Relaxed structures: Pb2HgSeTe2

In Pb2HgSeTe2, every Pb atom was replaced by Cd or Sn. Each began in the structure of Pb2HgSeTe2, and the atoms and the lattice relaxed within its symmetry.

Pb2HgSeTe2 (Imm2), unstable to distortion according to a learned potential, relaxed in r2SCAN (our DFT code):
{"group": "Imm2", "cell": {"a": 4.485, "b": 6.245, "c": 13.258}, "sites": [["Hg", "2b", 0, 0.5, 0.0052], ["Pb", "2b", 0, 0.5, 0.3165], ["Pb", "2b", 0, 0.5, 0.6674], ["Se", "2a", 0, 0, 0.6621], ["Te", "2a", 0, 0, 0.0002], ["Te", "2a", 0, 0, 0.3486]]}

Pb2HgSeTe2 (Imm2), unstable to distortion according to a learned potential, relaxed in PBEsol (GPAW):
{"group": "Imm2", "cell": {"a": 4.414, "b": 6.162, "c": 13.013}, "sites": [["Hg", "2b", 0, 0.5, 0.0091], ["Pb", "2b", 0, 0.5, 0.3181], ["Pb", "2b", 0, 0.5, 0.6688], ["Se", "2a", 0, 0, 0.6584], ["Te", "2a", 0, 0, 0.3483], ["Te", "2a", 0, 0, 0.9973]]}

Pb2HgSeTe2 (Imm2), unstable to distortion according to a learned potential, relaxed in r2SCAN+SOC (our DFT code):
{"group": "Imm2", "cell": {"a": 4.468, "b": 6.237, "c": 13.273}, "sites": [["Hg", "2b", 0, 0.5, 0.0031], ["Pb", "2b", 0, 0.5, 0.3151], ["Pb", "2b", 0, 0.5, 0.6665], ["Se", "2a", 0, 0, 0.6624], ["Te", "2a", 0, 0, 0.0021], ["Te", "2a", 0, 0, 0.3508]]}

Pb2HgSeTe2 (Imm2), unstable to distortion according to a learned potential, relaxed in HSE06 (our DFT code):
{"group": "Imm2", "cell": {"a": 4.449, "b": 6.282, "c": 13.196}, "sites": [["Hg", "2b", 0, 0.5, 0.0046], ["Pb", "2b", 0, 0.5, 0.3173], ["Pb", "2b", 0, 0.5, 0.6669], ["Se", "2a", 0, 0, 0.6598], ["Te", "2a", 0, 0, 0.0001], ["Te", "2a", 0, 0, 0.3513]]}

Pb2HgSeTe2 (Imm2), unstable to distortion according to a learned potential, relaxed in vdW-DF-cx (SIESTA):
{"group": "Imm2", "cell": {"a": 4.441, "b": 6.232, "c": 13.164}, "sites": [["Hg", "2b", 0, 0.5, 0.0099], ["Pb", "2b", 0, 0.5, 0.3173], ["Pb", "2b", 0, 0.5, 0.6696], ["Se", "2a", 0, 0, 0.6551], ["Te", "2a", 0, 0, 0.351], ["Te", "2a", 0, 0, 0.9971]]}

Cd2HgSeTe2 (Imm2), unstable to distortion according to a learned potential, relaxed in r2SCAN (our DFT code):
{"group": "Imm2", "cell": {"a": 4.204, "b": 5.925, "c": 12.853}, "sites": [["Cd", "2b", 0, 0.5, 0.3161], ["Cd", "2b", 0, 0.5, 0.6669], ["Hg", "2b", 0, 0.5, 0.0109], ["Se", "2a", 0, 0, 0.6733], ["Te", "2a", 0, 0, 0.0012], ["Te", "2a", 0, 0, 0.3315]]}

Cd2HgSeTe2 (Imm2), unstable to distortion according to a learned potential, relaxed in PBEsol (GPAW):
{"group": "Imm2", "cell": {"a": 4.136, "b": 5.857, "c": 12.636}, "sites": [["Cd", "2b", 0, 0.5, 0.3186], ["Cd", "2b", 0, 0.5, 0.6666], ["Hg", "2b", 0, 0.5, 0.0111], ["Se", "2a", 0, 0, 0.6722], ["Te", "2a", 0, 0, 0.3317], ["Te", "2a", 0, 0, 0.9999]]}

Cd2HgSeTe2 (Imm2), unstable to distortion according to a learned potential, relaxed in r2SCAN+SOC (our DFT code):
{"group": "Imm2", "cell": {"a": 4.211, "b": 5.917, "c": 12.818}, "sites": [["Cd", "2b", 0, 0.5, 0.316], ["Cd", "2b", 0, 0.5, 0.6669], ["Hg", "2b", 0, 0.5, 0.0107], ["Se", "2a", 0, 0, 0.673], ["Te", "2a", 0, 0, 0.0012], ["Te", "2a", 0, 0, 0.3321]]}

Cd2HgSeTe2 (Imm2), unstable to distortion according to a learned potential, relaxed in HSE06 (our DFT code):
{"group": "Imm2", "cell": {"a": 4.183, "b": 5.941, "c": 12.821}, "sites": [["Cd", "2b", 0, 0.5, 0.3159], ["Cd", "2b", 0, 0.5, 0.6669], ["Hg", "2b", 0, 0.5, 0.0112], ["Se", "2a", 0, 0, 0.6722], ["Te", "2a", 0, 0, 0.0009], ["Te", "2a", 0, 0, 0.3329]]}

Cd2HgSeTe2 (Imm2), unstable to distortion according to a learned potential, relaxed in vdW-DF-cx (SIESTA):
{"group": "Imm2", "cell": {"a": 4.17, "b": 5.921, "c": 12.709}, "sites": [["Cd", "2b", 0, 0.5, 0.3176], ["Cd", "2b", 0, 0.5, 0.6672], ["Hg", "2b", 0, 0.5, 0.0113], ["Se", "2a", 0, 0, 0.6702], ["Te", "2a", 0, 0, 0.3341], ["Te", "2a", 0, 0, 0.9996]]}

Sn2HgSeTe2 (Imm2), unstable to distortion according to a learned potential, relaxed in PBEsol (GPAW):
{"group": "Imm2", "cell": {"a": 4.318, "b": 5.974, "c": 13.017}, "sites": [["Hg", "2b", 0, 0.5, 0.0092], ["Se", "2a", 0, 0, 0.6706], ["Sn", "2b", 0, 0.5, 0.321], ["Sn", "2b", 0, 0.5, 0.6668], ["Te", "2a", 0, 0, 0.3361], ["Te", "2a", 0, 0, 0.9965]]}

Sn2HgSeTe2 (Imm2), unstable to distortion according to a learned potential, relaxed in r2SCAN+SOC (our DFT code):
{"group": "Imm2", "cell": {"a": 4.369, "b": 5.965, "c": 13.545}, "sites": [["Hg", "2b", 0, 0.5, 0.0054], ["Se", "2a", 0, 0, 0.6804], ["Sn", "2b", 0, 0.5, 0.3198], ["Sn", "2b", 0, 0.5, 0.6657], ["Te", "2a", 0, 0, 0.33], ["Te", "2a", 0, 0, 0.9986]]}

Sn2HgSeTe2 (Imm2), unstable to distortion according to a learned potential, relaxed in HSE06 (our DFT code):
{"group": "Imm2", "cell": {"a": 4.392, "b": 5.906, "c": 13.624}, "sites": [["Hg", "2b", 0, 0.5, 0.0063], ["Se", "2a", 0, 0, 0.6835], ["Sn", "2b", 0, 0.5, 0.3206], ["Sn", "2b", 0, 0.5, 0.6658], ["Te", "2a", 0, 0, 0.327], ["Te", "2a", 0, 0, 0.9968]]}

Sn2HgSeTe2 (Imm2), unstable to distortion according to a learned potential, relaxed in vdW-DF-cx (SIESTA):
{"group": "Imm2", "cell": {"a": 4.391, "b": 6.103, "c": 12.976}, "sites": [["Hg", "2b", 0, 0.5, 0.0101], ["Se", "2a", 0, 0, 0.6631], ["Sn", "2b", 0, 0.5, 0.3201], ["Sn", "2b", 0, 0.5, 0.6678], ["Te", "2a", 0, 0, 0.3424], ["Te", "2a", 0, 0, 0.9965]]}

Cd2HgSeTe2 (Imm2), held on the lattice of Pb2HgSeTe2, relaxed in r2SCAN (our DFT code):
{"group": "Imm2", "cell": {"a": 4.486, "b": 6.244, "c": 13.258}, "sites": [["Cd", "2b", 0, 0.5, 0.2958], ["Cd", "2b", 0, 0.5, 0.6642], ["Hg", "2b", 0, 0.5, 0.987], ["Se", "2a", 0, 0, 0.6875], ["Te", "2a", 0, 0, 0.0247], ["Te", "2a", 0, 0, 0.3409]]}

Cd2HgSeTe2 (Imm2), held on the lattice of Pb2HgSeTe2, relaxed in PBEsol (GPAW):
{"group": "Imm2", "cell": {"a": 4.414, "b": 6.162, "c": 13.013}, "sites": [["Cd", "2b", 0, 0.5, 0.304], ["Cd", "2b", 0, 0.5, 0.6671], ["Hg", "2b", 0, 0.5, 0.0015], ["Se", "2a", 0, 0, 0.68], ["Te", "2a", 0, 0, 0.0139], ["Te", "2a", 0, 0, 0.3335]]}

Cd2HgSeTe2 (Imm2), held on the lattice of Pb2HgSeTe2, relaxed in r2SCAN+SOC (our DFT code):
{"group": "Imm2", "cell": {"a": 4.465, "b": 6.239, "c": 13.256}, "sites": [["Cd", "2b", 0, 0.5, 0.2966], ["Cd", "2b", 0, 0.5, 0.6649], ["Hg", "2b", 0, 0.5, 0.9888], ["Se", "2a", 0, 0, 0.6865], ["Te", "2a", 0, 0, 0.0228], ["Te", "2a", 0, 0, 0.3404]]}

Cd2HgSeTe2 (Imm2), held on the lattice of Pb2HgSeTe2, relaxed in HSE06 (our DFT code):
{"group": "Imm2", "cell": {"a": 4.452, "b": 6.282, "c": 13.196}, "sites": [["Cd", "2b", 0, 0.5, 0.2961], ["Cd", "2b", 0, 0.5, 0.6602], ["Hg", "2b", 0, 0.5, 0.9826], ["Se", "2a", 0, 0, 0.6891], ["Te", "2a", 0, 0, 0.0261], ["Te", "2a", 0, 0, 0.346]]}

Cd2HgSeTe2 (Imm2), held on the lattice of Pb2HgSeTe2, relaxed in vdW-DF-cx (SIESTA):
{"group": "Imm2", "cell": {"a": 4.441, "b": 6.232, "c": 13.163}, "sites": [["Cd", "2b", 0, 0.5, 0.3064], ["Cd", "2b", 0, 0.5, 0.667], ["Hg", "2b", 0, 0.5, 0.0055], ["Se", "2a", 0, 0, 0.6751], ["Te", "2a", 0, 0, 0.01], ["Te", "2a", 0, 0, 0.3359]]}
